K2Mn2F7 (Imma)

The starting structure is that of Na2Fe2F7 (Imm2), with Fe replaced by Mn, and Na replaced by K.

VASP relaxed the atoms and the lattice in PBE+U, with PBE PAW potentials (F, K_sv, Mn_pv), a 520 eV cutoff, Gaussian smearing of 0.05 eV, U = 3.9 eV on Mn d and 4×4×4 k-points along the computed cell's own vectors. r2SCAN was run once at that geometry, with no U, from the same starting spins. The spins are collinear and spin–orbit coupling is left out, so no moment has an orbital part. An atom's moment is the part within a sphere round it, so the atoms' moments needn't add up to the cell's. In a test, such moments on V to Ni lay typically 0.2 to 0.4 μB from measured ordered moments. In a test, a search of spin orders like the one below ended with antiparallel spins for three in four known antiferromagnets, and with parallel ones for seven in eight ferromagnets.

Computing times, on virtual CPUs of a shared Intel Xeon server
Method | k-points | Work | Runs | Total CPU time
PBE+U (VASP) | 4×4×4 | 1 cell of 22 atoms, relaxed | 4 | 3.8 h
r2SCAN (VASP) | 4×4×4 | 1 cell of 22 atoms, fixed geometry | 1 | 1.9 h
A total includes any relaxation, mostly from another method's geometry, and further runs for band edges, spin states, other properties or references, whose cells and meshes can differ.

The PBE+U formation energy is against the pure elements, each relaxed by the same method but with no U on Mn. It includes the fitted corrections of Wang et al. (2021) that the Materials Project uses: −0.462 eV for each F and −1.668 eV for each Mn. In a test on known compounds, such values lay typically 0.05 eV per atom from measured enthalpies, and over 0.18 in one case of ten. It doesn't show whether the crystal is stable against other compounds.

The crystal is orthorhombic, Imma (No. 74), with a = 7.846 Å, b = 10.986 Å, c = 8.087 Å. These and the sites are of the conventional cell, and the computed one has 22 atoms.

Element | Site | Position | Spin moment in PBE+U (μB) | Spin moment in r2SCAN (μB)
F | 8h | 0, 0.0831, 0.7034 | −0.02 | 0.00
F | 16j | 0.3096, 0.1147, 0.0709 | 0.04 | 0.05
F | 4e | 0, 1/4, 0.1416 | 0.04 | 0.05
K | 4a | 0, 0, 0 | 0.00 | 0.00
K | 4d | 1/4, 1/4, 3/4 | 0.00 | 0.00
Mn | 4b | 0, 0, 1/2 | 3.93 | 3.93
Mn | 4c | 1/4, 1/4, 1/4 | 4.64 | 4.51

Net spin moment of the 22-atom cell: PBE+U gives 18.00 μB, r2SCAN gives 18.00 μB
Formation energy: PBE+U gives −2.995 eV/atom
Volume: PBE+U gives 15.84 Å³ per atom

In PBE+U the state given has parallel spins, and a gap at the computed k-points. Its spins started with sizes of 5 μB on Mn. The crystal was first relaxed from a start with parallel spins, and two other patterns of signs were then tried at that geometry. The first state is the one given. The nearest other had antiparallel spins that don't cancel, with a net moment of 10.00 μB for this cell, and lay 8 meV per atom of Mn above it. So small a difference leaves the true order open. The relaxation kept the symmetry of the atoms and their starting spins. Any distortions of under 0.02 Å were then averaged out. The crystal started in the space group Imm2 and ended in Imma.